Computed properties of MgIrAgIn (F-43m)

The starting structure is a calculated one from the Alexandria database (agm001350584).

r2SCAN: meta-GGA DFT (our DFT code), gave the structure
HSE06: hybrid DFT (our DFT code), relaxed for itself

Computing times, on virtual CPUs of a shared Intel Xeon server
Method | k-points | One run
r2SCAN (our DFT code) | 10×10×10 | 57 s on 1 CPU
MS-B86bl (VASP) | 10×10×10 | not given
SCAN (GPAW) | 10×10×10 | not given
HSE06 (our DFT code) | 8×8×8 | 76 s on 4 CPUs
One run is the wall time to compute the 4-atom cell from scratch, at fixed geometry with those k-points, plus any analysis of its bands, orbitals and charges, which differs between methods.

The plasma energy is the unscreened one, from the bands' slopes on the Fermi surface, which was sampled on a fine grid of its own, and not on the k-mesh. It is not the plasmon's energy, which is shifted by transitions between bands. Among metals that have been measured, Drude fits to optical data mostly come within 10% of such values for simple and noble metals. They are up to about 40% lower for transition metals and their compounds, and lower still for strongly correlated ones. Spin-orbit coupling can matter with Ir: in tests on metals with 5d elements, it lowered the plasma energy by 5% typically and 17% at most. The resistivity is only the part that phonons cause in a perfect, ordered crystal, by the Boltzmann equation with harmonic phonons and no thermal expansion. In tests, half of 74 compounds measured 1.1 to 2 times r2SCAN's value, or 1.2 to 2.1 times PBEsol's, in part from their defects. A quarter measured more, carbides often several times as much, and a few about a third less than was computed. Spin-orbit coupling is left out, and can matter with Ir: in tests with Ta, W, Re, Ir and Pt, leaving it out put the resistivity 4 to 36% low. HSE06 tends to make a metal's bands too wide and its moments too large, so a GGA is often nearer to measurement.

data_MgIrAgIn
_symmetry_space_group_name_H-M 'F-43m'
_symmetry_Int_Tables_number 216
_cell_length_a 6.483
_cell_length_b 6.483
_cell_length_c 6.483
_cell_angle_alpha 90
_cell_angle_beta 90
_cell_angle_gamma 90
loop_
_atom_site_label
_atom_site_fract_x
_atom_site_fract_y
_atom_site_fract_z
Mg1 0 0 0
Ag1 0.25 0.25 0.75
In1 0 0 0.5
Ir1 0.25 0.25 0.25

At 0 K, r2SCAN finds no imaginary vibration in a supercell of 256 atoms.

Formation energy (eV/atom): r2SCAN gives −0.226, HSE06 gives −0.244
Volume per atom (Å³): r2SCAN gives 17.03, HSE06 gives 17.09
Resistivity from phonons at 300 K (mean over directions), in μΩ cm: r2SCAN gives 8.52
Drude plasma energy (mean over directions), in eV: r2SCAN gives 6.81

It has no band gap in r2SCAN. It has none in HSE06 either.